Crystal record: Eu2MgO3 (Immm)

The starting structure is that of EuO (Fm-3m), with 1/3 of the Eu replaced by Mg in one ordered arrangement.

How was it computed?
We optimised the atoms and lattice with plane-wave PBEsol in VASP, keeping the symmetry. For comparison we relaxed it with the machine-learned potential MACE-MPA-0.

Computing times, on virtual CPUs of a shared server
Method | k-points | One run
PBEsol (VASP) | 12×12×12 | 3.6 min on 16 CPUs
MACE-MPA-0 | n/a | under 1 s on 1 CPU
One run is the wall time to compute the 6-atom cell from scratch, at fixed geometry with those k-points, plus any analysis of its bands, orbitals and charges, which differs between methods.

A machine-learned potential finds that this structure, once disturbed, distorts and gains at least 8 meV per atom. The density of states is a broadened average over interpolated bands, and can be 20% or more from the value at the Fermi level itself. The orbitals' densities at the program's own Fermi level add up to more than the PBEsol density of states. Two such values in three are over 10% too low, and some by half. PBEsol often misses the gap of magnetic compounds like this one. PBEsol: Without U the 4f levels lie too near the Fermi level. The spins were started parallel, and another order may lie lower. The k-mesh alone can make changes of about 3% in the density of states, so its trend here is hardly resolved. A review of the runs doubts the density of states from PBEsol (VASP), as the average over energy may be centred away from the program's own Fermi level.

Where are the atoms?
The crystal is orthorhombic (Immm). Its primitive cell in POSCAR format:
Eu2MgO3
1.0
0 -3.2824 0
0 0 4.8554
-5.118 1.6412 -2.4277
O Mg Eu
3 1 2
Direct
0.8588 0.3588 0.7176
0.1412 0.6412 0.2824
0.5 0 0
0.5 0.5 0
0.8317 0.8317 0.6634
0.1683 0.1683 0.3366

What does the calculation predict?
Property | PBEsol | MACE-MPA-0
Formation energy (eV/atom) | −2.743 | −2.736
Spin moment per atom (μB) | 2.33 | n/a
Volume per atom (Å³) | 13.59 | 14.27
Bulk modulus (GPa) | n/a | 100
Density of states at E_F (states/eV per atom) | 0.56 | n/a

It has no band gap in PBEsol, and the states at the Fermi level are mainly Eu f.

What is known of its stability?
At 0 K, MACE-MPA-0 finds it unstable, with imaginary vibration at the zone centre (down to 169i cm⁻¹).